Hexagonal Y2MnGa3 from first principles

The starting structure is a calculated one from the Alexandria database (agm002289943).

r2SCAN: meta-GGA DFT (our DFT code), gave the structure
PBEsol: plane-wave DFT (our DFT code), relaxed for itself
PET-OMat-S: machine-learned potential, relaxed for itself
TM: meta-GGA DFT (VASP), at the r2SCAN geometry

Computing times, on virtual CPUs of a shared AMD EPYC server
Method | k-points | One run
r2SCAN (our DFT code) | 7×7×4 | 1.8 min on 1 CPU
r2SCAN (GPAW) | 7×7×4 | not given
PBEsol (our DFT code) | 7×7×4 | 64 s on 1 CPU
TM (VASP) | 7×7×4 | not given
r2SCAN+rVV10 (our DFT code) | 7×7×4 | 42 s on 2 CPUs
HSE06 (our DFT code) | 7×7×4 | 50 s on 16 CPUs
PET-OMat-S | n/a | under 1 s on 1 CPU
PBEsol+DMFT (w2dynamics) | 8×8×4 | not given
One run is the wall time to compute the 12-atom cell from scratch, at fixed geometry with those k-points, plus any analysis of its bands, orbitals and charges, which differs between methods. DMFT's k-points and times are for primitive cells, which can have fewer atoms, and one run covers its bands and all the iterations of its loop.

r2SCAN tends to overstate a metal's moments. The formation energy's elemental references include antiferromagnetic fcc Mn. TM is Tao and Mo's meta-GGA, which comes from an expansion of the density matrix. The density of states is a broadened average over interpolated bands, and can be 20% or more from the value at the Fermi level itself. Bulk Y2MnGa3 was computed with parallel spins. At its relaxed geometry under PBEsol, the lower of two antiparallel starts ends within 15 meV per magnetic atom, so the true order is left open. That test may not hold for r2SCAN, which finds much larger moments.

Property | r2SCAN | PBEsol | PET-OMat-S | TM
Formation energy (eV/atom) | −0.600 | −0.516 | −0.496 | n/a
Bulk modulus (GPa) | n/a | 81 | 69 | n/a
Density of states within 0.4 eV of E_F (states/eV per atom) | 0.55 | 0.75 | n/a | 0.69
Shear modulus (GPa) | n/a | 56 | 45 | n/a

At 0 K, PBEsol finds no imaginary vibration at the zone centre.

{"space_group": "P63/mmc (No. 194)", "abc_angstrom": [5.595, 5.595, 8.587], "angles": [90, 90, 120], "sites": [["Mn", "2a", 0, 0, 0], ["Ga", "6h", 0.3368, 0.1684, 0.25], ["Y", "4f", 0.3333, 0.6667, 0.0586]]}